Relaxed structures: ZrNbGe2Sb2

Biaxial strain was applied to ZrNbGe2Sb2 in the (001) plane. Positive strain is tensile. The atoms and the rest of the lattice relaxed, so that the only stress is the imposed one.

ZrNbGe2Sb2 (P4mm), relaxed in LDA (VASP):
{"group": "P4mm", "cell": {"a": 3.726, "c": 8.37}, "sites": [["Ge", "2c", 0, 0.5, 0.254], ["Nb", "1b", 0.5, 0.5, 0.4951], ["Sb", "1a", 0, 0, 0.6316], ["Sb", "1b", 0.5, 0.5, 0.8542], ["Zr", "1a", 0, 0, 0]]}

ZrNbGe2Sb2 (P4mm), relaxed in mBEEF (VASP):
{"group": "P4mm", "cell": {"a": 3.741, "c": 8.426}, "sites": [["Ge", "2c", 0, 0.5, 0.2556], ["Nb", "1b", 0.5, 0.5, 0.4947], ["Sb", "1a", 0, 0, 0.6311], ["Sb", "1b", 0.5, 0.5, 0.8512], ["Zr", "1a", 0, 0, 0.0004]]}

ZrNbGe2Sb2 (P4mm), relaxed in r2SCAN+D3(BJ) (our DFT code):
{"group": "P4mm", "cell": {"a": 3.749, "c": 8.439}, "sites": [["Ge", "2c", 0, 0.5, 0.2547], ["Nb", "1b", 0.5, 0.5, 0.4948], ["Sb", "1a", 0, 0, 0.6312], ["Sb", "1b", 0.5, 0.5, 0.853], ["Zr", "1a", 0, 0, 0.0003]]}

ZrNbGe2Sb2 (P4mm), -1% biaxial strain in the (001) plane, relaxed in r2SCAN (our DFT code):
{"group": "P4mm", "cell": {"a": 3.735, "c": 8.528}, "sites": [["Ge", "2c", 0, 0.5, 0.2549], ["Nb", "1b", 0.5, 0.5, 0.4944], ["Sb", "1a", 0, 0, 0.6315], ["Sb", "1b", 0.5, 0.5, 0.8523], ["Zr", "1a", 0, 0, 0.0007]]}

ZrNbGe2Sb2 (P4mm), -1% biaxial strain in the (001) plane, relaxed in PBEsol (our DFT code):
{"group": "P4mm", "cell": {"a": 3.7, "c": 8.461}, "sites": [["Ge", "2c", 0, 0.5, 0.2546], ["Nb", "1b", 0.5, 0.5, 0.4945], ["Sb", "1a", 0, 0, 0.6323], ["Sb", "1b", 0.5, 0.5, 0.852], ["Zr", "1a", 0, 0, 0.0008]]}

ZrNbGe2Sb2 (P4mm), -1% biaxial strain in the (001) plane, relaxed in LDA (VASP):
{"group": "P4mm", "cell": {"a": 3.689, "c": 8.422}, "sites": [["Ge", "2c", 0, 0.5, 0.2541], ["Nb", "1b", 0.5, 0.5, 0.4946], ["Sb", "1a", 0, 0, 0.6324], ["Sb", "1b", 0.5, 0.5, 0.853], ["Zr", "1a", 0, 0, 0.0006]]}

ZrNbGe2Sb2 (P4mm), -1% biaxial strain in the (001) plane, relaxed in r2SCAN+D3(BJ) (our DFT code):
{"group": "P4mm", "cell": {"a": 3.712, "c": 8.485}, "sites": [["Ge", "2c", 0, 0.5, 0.2548], ["Nb", "1b", 0.5, 0.5, 0.4945], ["Sb", "1a", 0, 0, 0.6321], ["Sb", "1b", 0.5, 0.5, 0.8518], ["Zr", "1a", 0, 0, 0.0008]]}

ZrNbGe2Sb2 (P4mm), -1% biaxial strain in the (001) plane, relaxed in HSE06 (our DFT code):
{"group": "P4mm", "cell": {"a": 3.714, "c": 8.484}, "sites": [["Ge", "2c", 0, 0.5, 0.2553], ["Nb", "1b", 0.5, 0.5, 0.4947], ["Sb", "1a", 0, 0, 0.6323], ["Sb", "1b", 0.5, 0.5, 0.8512], ["Zr", "1a", 0, 0, 0]]}

ZrNbGe2Sb2 (P4mm), -1% biaxial strain in the (001) plane, relaxed in rev-vdW-DF2 (CP2K):
{"group": "P4mm", "cell": {"a": 3.787, "c": 8.556}, "sites": [["Ge", "2c", 0, 0.5, 0.2538], ["Nb", "1b", 0.5, 0.5, 0.494], ["Sb", "1a", 0, 0, 0.6292], ["Sb", "1b", 0.5, 0.5, 0.8576], ["Zr", "1a", 0, 0, 0.0004]]}

ZrNbGe2Sb2 (P4mm), -2% biaxial strain in the (001) plane, relaxed in r2SCAN (our DFT code):
{"group": "P4mm", "cell": {"a": 3.698, "c": 8.579}, "sites": [["Ge", "2c", 0, 0.5, 0.255], ["Nb", "1b", 0.5, 0.5, 0.4939], ["Sb", "1a", 0, 0, 0.6323], ["Sb", "1b", 0.5, 0.5, 0.8511], ["Zr", "1a", 0, 0, 0.0013]]}

ZrNbGe2Sb2 (P4mm), -2% biaxial strain in the (001) plane, relaxed in PBEsol (our DFT code):
{"group": "P4mm", "cell": {"a": 3.663, "c": 8.52}, "sites": [["Ge", "2c", 0, 0.5, 0.2547], ["Nb", "1b", 0.5, 0.5, 0.4938], ["Sb", "1a", 0, 0, 0.6331], ["Sb", "1b", 0.5, 0.5, 0.851], ["Zr", "1a", 0, 0, 0.0016]]}

ZrNbGe2Sb2 (P4mm), -2% biaxial strain in the (001) plane, relaxed in LDA (VASP):
{"group": "P4mm", "cell": {"a": 3.652, "c": 8.48}, "sites": [["Ge", "2c", 0, 0.5, 0.2542], ["Nb", "1b", 0.5, 0.5, 0.494], ["Sb", "1a", 0, 0, 0.6332], ["Sb", "1b", 0.5, 0.5, 0.8519], ["Zr", "1a", 0, 0, 0.0013]]}

ZrNbGe2Sb2 (P4mm), -2% biaxial strain in the (001) plane, relaxed in r2SCAN+D3(BJ) (our DFT code):
{"group": "P4mm", "cell": {"a": 3.674, "c": 8.536}, "sites": [["Ge", "2c", 0, 0.5, 0.2549], ["Nb", "1b", 0.5, 0.5, 0.494], ["Sb", "1a", 0, 0, 0.6329], ["Sb", "1b", 0.5, 0.5, 0.8507], ["Zr", "1a", 0, 0, 0.0014]]}

ZrNbGe2Sb2 (P4mm), -2% biaxial strain in the (001) plane, relaxed in HSE06 (our DFT code):
{"group": "P4mm", "cell": {"a": 3.676, "c": 8.533}, "sites": [["Ge", "2c", 0, 0.5, 0.2554], ["Nb", "1b", 0.5, 0.5, 0.4943], ["Sb", "1a", 0, 0, 0.6331], ["Sb", "1b", 0.5, 0.5, 0.8501], ["Zr", "1a", 0, 0, 0.0006]]}

ZrNbGe2Sb2 (P4mm), -2% biaxial strain in the (001) plane, relaxed in rev-vdW-DF2 (CP2K):
{"group": "P4mm", "cell": {"a": 3.748, "c": 8.609}, "sites": [["Ge", "2c", 0, 0.5, 0.2539], ["Nb", "1b", 0.5, 0.5, 0.4933], ["Sb", "1a", 0, 0, 0.6298], ["Sb", "1b", 0.5, 0.5, 0.8567], ["Zr", "1a", 0, 0, 0.0012]]}

ZrNbGe2Sb2 (P4mm), -3% biaxial strain in the (001) plane, relaxed in r2SCAN (our DFT code):
{"group": "P4mm", "cell": {"a": 3.66, "c": 8.638}, "sites": [["Ge", "2c", 0, 0.5, 0.2552], ["Nb", "1b", 0.5, 0.5, 0.4932], ["Sb", "1a", 0, 0, 0.633], ["Sb", "1b", 0.5, 0.5, 0.8501], ["Zr", "1a", 0, 0, 0.0021]]}

ZrNbGe2Sb2 (P4mm), -3% biaxial strain in the (001) plane, relaxed in PBEsol (our DFT code):
{"group": "P4mm", "cell": {"a": 3.626, "c": 8.585}, "sites": [["Ge", "2c", 0, 0.5, 0.2548], ["Nb", "1b", 0.5, 0.5, 0.4929], ["Sb", "1a", 0, 0, 0.6335], ["Sb", "1b", 0.5, 0.5, 0.8502], ["Zr", "1a", 0, 0, 0.0025]]}

ZrNbGe2Sb2 (P4mm), -3% biaxial strain in the (001) plane, relaxed in LDA (VASP):
{"group": "P4mm", "cell": {"a": 3.614, "c": 8.549}, "sites": [["Ge", "2c", 0, 0.5, 0.2543], ["Nb", "1b", 0.5, 0.5, 0.4931], ["Sb", "1a", 0, 0, 0.6337], ["Sb", "1b", 0.5, 0.5, 0.851], ["Zr", "1a", 0, 0, 0.0023]]}

ZrNbGe2Sb2 (P4mm), -3% biaxial strain in the (001) plane, relaxed in mBEEF (VASP):
{"group": "P4mm", "cell": {"a": 3.629, "c": 8.591}, "sites": [["Ge", "2c", 0, 0.5, 0.2556], ["Nb", "1b", 0.5, 0.5, 0.4929], ["Sb", "1a", 0, 0, 0.633], ["Sb", "1b", 0.5, 0.5, 0.849], ["Zr", "1a", 0, 0, 0.0027]]}

ZrNbGe2Sb2 (P4mm), -3% biaxial strain in the (001) plane, relaxed in r2SCAN+D3(BJ) (our DFT code):
{"group": "P4mm", "cell": {"a": 3.637, "c": 8.596}, "sites": [["Ge", "2c", 0, 0.5, 0.255], ["Nb", "1b", 0.5, 0.5, 0.4932], ["Sb", "1a", 0, 0, 0.6337], ["Sb", "1b", 0.5, 0.5, 0.8496], ["Zr", "1a", 0, 0, 0.0022]]}

ZrNbGe2Sb2 (P4mm), -3% biaxial strain in the (001) plane, relaxed in HSE06 (our DFT code):
{"group": "P4mm", "cell": {"a": 3.639, "c": 8.588}, "sites": [["Ge", "2c", 0, 0.5, 0.2555], ["Nb", "1b", 0.5, 0.5, 0.4937], ["Sb", "1a", 0, 0, 0.6336], ["Sb", "1b", 0.5, 0.5, 0.8492], ["Zr", "1a", 0, 0, 0.0013]]}

ZrNbGe2Sb2 (P4mm), -3% biaxial strain in the (001) plane, relaxed in rev-vdW-DF2 (CP2K):
{"group": "P4mm", "cell": {"a": 3.71, "c": 8.672}, "sites": [["Ge", "2c", 0, 0.5, 0.254], ["Nb", "1b", 0.5, 0.5, 0.4924], ["Sb", "1a", 0, 0, 0.6302], ["Sb", "1b", 0.5, 0.5, 0.8558], ["Zr", "1a", 0, 0, 0.0023]]}

ZrNbGe2Sb2 (P4mm), -3% biaxial strain in the (001) plane, other dimensions held, relaxed in r2SCAN (our DFT code):
{"group": "P4mm", "cell": {"a": 3.66, "c": 8.482}, "sites": [["Ge", "2c", 0, 0.5, 0.2547], ["Nb", "1b", 0.5, 0.5, 0.4942], ["Sb", "1a", 0, 0, 0.6334], ["Sb", "1b", 0.5, 0.5, 0.8504], ["Zr", "1a", 0, 0, 0.0013]]}

ZrNbGe2Sb2 (P4mm), -3% biaxial strain in the (001) plane, other dimensions held, relaxed in PBEsol (our DFT code):
{"group": "P4mm", "cell": {"a": 3.626, "c": 8.411}, "sites": [["Ge", "2c", 0, 0.5, 0.2543], ["Nb", "1b", 0.5, 0.5, 0.4942], ["Sb", "1a", 0, 0, 0.6341], ["Sb", "1b", 0.5, 0.5, 0.8505], ["Zr", "1a", 0, 0, 0.0014]]}

ZrNbGe2Sb2 (P4mm), -3% biaxial strain in the (001) plane, other dimensions held, relaxed in LDA (VASP):
{"group": "P4mm", "cell": {"a": 3.614, "c": 8.37}, "sites": [["Ge", "2c", 0, 0.5, 0.2538], ["Nb", "1b", 0.5, 0.5, 0.4944], ["Sb", "1a", 0, 0, 0.6342], ["Sb", "1b", 0.5, 0.5, 0.8515], ["Zr", "1a", 0, 0, 0.0011]]}

ZrNbGe2Sb2 (P4mm), -3% biaxial strain in the (001) plane, other dimensions held, relaxed in r2SCAN+D3(BJ) (our DFT code):
{"group": "P4mm", "cell": {"a": 3.637, "c": 8.439}, "sites": [["Ge", "2c", 0, 0.5, 0.2546], ["Nb", "1b", 0.5, 0.5, 0.4943], ["Sb", "1a", 0, 0, 0.634], ["Sb", "1b", 0.5, 0.5, 0.85], ["Zr", "1a", 0, 0, 0.0013]]}

ZrNbGe2Sb2 (P4mm), -3% biaxial strain in the (001) plane, other dimensions held, relaxed in HSE06 (our DFT code):
{"group": "P4mm", "cell": {"a": 3.639, "c": 8.441}, "sites": [["Ge", "2c", 0, 0.5, 0.255], ["Nb", "1b", 0.5, 0.5, 0.4946], ["Sb", "1a", 0, 0, 0.6341], ["Sb", "1b", 0.5, 0.5, 0.8496], ["Zr", "1a", 0, 0, 0.0006]]}

ZrNbGe2Sb2 (P4mm), -3% biaxial strain in the (001) plane, other dimensions held, relaxed in rev-vdW-DF2 (CP2K):
{"group": "P4mm", "cell": {"a": 3.71, "c": 8.51}, "sites": [["Ge", "2c", 0, 0.5, 0.2536], ["Nb", "1b", 0.5, 0.5, 0.4938], ["Sb", "1a", 0, 0, 0.6309], ["Sb", "1b", 0.5, 0.5, 0.8558], ["Zr", "1a", 0, 0, 0.0011]]}
